Relaxed structures: Ir2CuZn

In Ir2CuZn, every Ir atom was replaced by Ni, Pd or Ag. Each began in the structure of Ir2CuZn, and the atoms and the lattice relaxed within its symmetry.

Ir2CuZn (C2/m), relaxed in PBEsol (our DFT code):
{"group": "C2/m", "cell": {"a": 8.571, "b": 2.703, "c": 4.677, "beta": 100.7}, "sites": [["Cu", "2a", 0, 0, 0], ["Ir", "4i", 0.2496, 0, 0.7525], ["Zn", "2d", 0, 0.5, 0.5]]}

Ir2CuZn (C2/m), relaxed in HSE06 (our DFT code):
{"group": "C2/m", "cell": {"a": 8.617, "b": 2.698, "c": 4.729, "beta": 100.53}, "sites": [["Cu", "2a", 0, 0, 0], ["Ir", "4i", 0.248, 0, 0.7546], ["Zn", "2d", 0, 0.5, 0.5]]}

Ir2CuZn (C2/m), relaxed in LDA (SIESTA):
{"group": "C2/m", "cell": {"a": 8.512, "b": 2.68, "c": 4.634, "beta": 100.73}, "sites": [["Cu", "2a", 0, 0, 0], ["Ir", "4i", 0.2499, 0, 0.7529], ["Zn", "2d", 0, 0.5, 0.5]]}

Ni2CuZn (C2/m), spin-polarized, relaxed in PBEsol (our DFT code):
{"group": "C2/m", "cell": {"a": 8.261, "b": 2.534, "c": 4.328, "beta": 100.76}, "sites": [["Cu", "2a", 0, 0, 0], ["Ni", "4i", 0.2498, 0, 0.7524], ["Zn", "2d", 0, 0.5, 0.5]]}

Ni2CuZn (C2/m), spin-polarized, relaxed in HSE06 (our DFT code) (doubtful):
{"group": "C2/m", "cell": {"a": 8.474, "b": 2.532, "c": 4.548, "beta": 98.22}, "sites": [["Cu", "2a", 0, 0, 0], ["Ni", "4i", 0.2493, 0.5, 0.248], ["Zn", "2d", 0, 0.5, 0.5]]}

Pd2CuZn (C2/m), relaxed in PBEsol (our DFT code):
{"group": "C2/m", "cell": {"a": 8.449, "b": 2.767, "c": 4.726, "beta": 101.3}, "sites": [["Cu", "2a", 0, 0, 0], ["Pd", "4i", 0.249, 0, 0.7513], ["Zn", "2d", 0, 0.5, 0.5]]}

Pd2CuZn (C2/m), relaxed in HSE06 (our DFT code):
{"group": "C2/m", "cell": {"a": 8.46, "b": 2.886, "c": 4.742, "beta": 103.01}, "sites": [["Cu", "2a", 0, 0, 0], ["Pd", "4i", 0.2477, 0, 0.75], ["Zn", "2d", 0, 0.5, 0.5]]}

Ag2CuZn (C2/m), relaxed in PBEsol (our DFT code):
{"group": "C2/m", "cell": {"a": 8.898, "b": 2.818, "c": 4.788, "beta": 100.92}, "sites": [["Ag", "4i", 0.2488, 0.5, 0.248], ["Cu", "2a", 0, 0, 0], ["Zn", "2d", 0, 0.5, 0.5]]}

Ag2CuZn (C2/m), relaxed in HSE06 (our DFT code):
{"group": "C2/m", "cell": {"a": 9.055, "b": 2.881, "c": 4.876, "beta": 100.78}, "sites": [["Ag", "4i", 0.2492, 0.5, 0.2483], ["Cu", "2a", 0, 0, 0], ["Zn", "2d", 0, 0.5, 0.5]]}

Ag2CuZn (C2/m), relaxed in LDA (SIESTA):
{"group": "C2/m", "cell": {"a": 8.839, "b": 2.774, "c": 4.726, "beta": 100.96}, "sites": [["Ag", "4i", 0.2491, 0.5, 0.248], ["Cu", "2a", 0, 0, 0], ["Zn", "2d", 0, 0.5, 0.5]]}

Ni2CuZn (C2/m), held on the lattice of Ir2CuZn, spin-polarized, relaxed in r2SCAN (our DFT code):
{"group": "C2/m", "cell": {"a": 8.575, "b": 2.718, "c": 4.707, "beta": 100.79}, "sites": [["Cu", "2a", 0, 0, 0], ["Ni", "4i", 0.2493, 0, 0.7577], ["Zn", "2d", 0, 0.5, 0.5]]}

Ni2CuZn (C2/m), held on the lattice of Ir2CuZn, spin-polarized, relaxed in PBEsol (our DFT code):
{"group": "C2/m", "cell": {"a": 8.571, "b": 2.703, "c": 4.677, "beta": 100.7}, "sites": [["Cu", "2a", 0, 0, 0], ["Ni", "4i", 0.2496, 0, 0.7563], ["Zn", "2d", 0, 0.5, 0.5]]}

Ni2CuZn (C2/m), held on the lattice of Ir2CuZn, spin-polarized, relaxed in HSE06 (our DFT code) (doubtful):
{"group": "C2/m", "cell": {"a": 8.623, "b": 2.699, "c": 4.726, "beta": 100.59}, "sites": [["Cu", "2a", 0, 0, 0], ["Ni", "4i", 0.2491, 0.5, 0.2471], ["Zn", "2d", 0, 0.5, 0.5]]}
